Relaxed structures: IrPt3Ni3

Films of IrPt3Ni3 were cut with (0001) or (10-11) faces. Each has the bulk's composition, and bare surfaces. Indices refer to the conventional cell of the ordered crystal (R-3). On the hexagonal axes of the simpler crystal in which Ni and Pt aren't told apart, (0001) is of the type {0001}. The in-plane lattice was held at the bulk's, and all atoms relaxed.

IrPt3Ni3 (R-3), spin-polarized, relaxed in PBEsol:
{"group": "R-3", "cell": {"a": 6.983, "c": 12.944}, "sites": [["Ir", "6c", 0, 0, 0.2579], ["Ni", "18f", 0.0494, 0.2331, 0.4161], ["Pt", "18f", 0.0386, 0.2428, 0.9147]]}

The (0001) surface of IrPt3Ni3 (R-3), 8.6 Å film, spin-polarized, relaxed in r2SCAN:
28
Lattice="7.0359 0 0 -3.518 6.0933 0 0 0 19.5241" pbc="T T F"
Ni 2.513 0.853 6.546
Ni 5.041 1.75 6.546
Pt 0.539 2.549 6.479
Ni 3 3.49 6.546
Pt -1.58 4.352 6.479
Pt 1.041 5.286 6.479
Ir 0 0 6.645
Ir 3.518 2.031 8.56
Ni 5.563 0.28 8.684
Ni 0.979 1.136 8.684
Pt -0.996 2.819 8.711
Pt 1.575 3.822 8.711
Ni 4.012 4.678 8.684
Pt -0.579 5.546 8.711
Pt 4.097 0.547 10.813
Ni -0.494 1.416 10.84
Pt 1.943 2.272 10.813
Pt 4.514 3.275 10.813
Ni 2.539 4.957 10.84
Ni -2.045 5.814 10.84
Ir 0 4.062 10.964
Ir 0 0 12.88
Pt 2.477 0.808 13.045
Pt 5.098 1.741 13.045
Ni 0.518 2.603 12.978
Pt 2.979 3.544 13.045
Ni -1.523 4.343 12.978
Ni 1.005 5.24 12.978

The (0001) surface of IrPt3Ni3 (R-3), 8.6 Å film, spin-polarized, relaxed in PBEsol:
28
Lattice="6.9834 0 0 -3.4917 6.0478 0 0 0 19.5241" pbc="T T F"
Pt 0.527 2.535 6.491
Pt -1.56 4.324 6.491
Pt 1.033 5.237 6.491
Ni 2.483 0.849 6.599
Ni 5.007 1.726 6.599
Ni 2.985 3.473 6.599
Ir 0 0 6.678
Ir 3.492 2.016 8.571
Ni 5.529 0.296 8.697
Ni 0.984 1.112 8.697
Pt -0.983 2.807 8.719
Pt 1.552 3.794 8.719
Ni 3.962 4.64 8.697
Pt -0.57 5.495 8.719
Pt 4.061 0.552 10.805
Ni -0.471 1.408 10.827
Pt 1.939 2.254 10.805
Pt 4.474 3.241 10.805
Ni 2.508 4.936 10.827
Ni -2.037 5.752 10.827
Ir 0 4.032 10.954
Ir 0 0 12.846
Ni 0.506 2.575 12.925
Ni -1.515 4.322 12.925
Ni 1.009 5.199 12.925
Pt 2.459 0.811 13.033
Pt 5.051 1.724 13.033
Pt 2.965 3.513 13.033

The (10-11) surface of IrPt3Ni3 (R-3), 11.0 Å film, spin-polarized, relaxed in r2SCAN:
28
Lattice="5.9556 -0.0044 0 -1.7953 5.6785 0 0 0 23.4467" pbc="T T F"
Pt 1.865 0.609 6.642
Pt 5.348 1.761 6.993
Ni 2.976 2.708 7.456
Ir 0.723 3.92 7.617
Pt 4.044 4.923 7.859
Ni 3.621 0.507 8.425
Ni 1.207 1.647 8.806
Ni 4.746 2.751 9.191
Ni 2.382 3.873 9.537
Pt 0.021 5.061 9.872
Ir 5.304 0.463 10.288
Ni 2.998 1.582 10.708
Pt 0.627 2.659 11.073
Pt 4.133 3.749 11.485
Pt 1.816 4.976 11.962
Pt 1.162 0.391 12.374
Ni 4.747 1.464 12.738
Ir 2.44 2.583 13.159
Pt -0.027 3.669 13.575
Ni 3.567 4.851 13.91
Ni 2.998 0.295 14.255
Ni 0.582 1.404 14.641
Ni 4.124 2.54 15.022
Pt 1.905 3.802 15.588
Ir -0.729 4.809 15.83
Ni 4.768 0.338 15.991
Pt 2.396 1.285 16.454
Pt -0.077 2.441 16.805

The (10-11) surface of IrPt3Ni3 (R-3), 11.0 Å film, spin-polarized, relaxed in PBEsol:
28
Lattice="5.9052 0 0 -1.776 5.6318 0 0 0 23.4467" pbc="T T F"
Pt 1.829 0.578 6.7
Pt 5.289 1.722 7.021
Ni 2.929 2.684 7.45
Ir 0.686 3.859 7.659
Pt 4.025 4.865 7.891
Ni 3.586 0.48 8.452
Ni 1.192 1.659 8.867
Ni 4.699 2.713 9.21
Ni 2.368 3.85 9.546
Pt 0.012 5.014 9.896
Ir 5.255 0.477 10.292
Ni 2.983 1.564 10.725
Pt 0.632 2.644 11.1
Pt 4.096 3.723 11.483
Pt 1.809 4.936 11.964
Pt 1.145 0.384 12.347
Ni 4.698 1.464 12.722
Ir 2.427 2.55 13.155
Pt -0.012 3.645 13.551
Ni 3.538 4.81 13.901
Ni 2.982 0.314 14.236
Ni 0.584 1.368 14.58
Ni 4.096 2.547 14.995
Pt 1.881 3.795 15.556
Ir -0.686 4.8 15.788
Ni 4.753 0.344 15.996
Pt 2.393 1.305 16.425
Pt -0.053 2.45 16.747
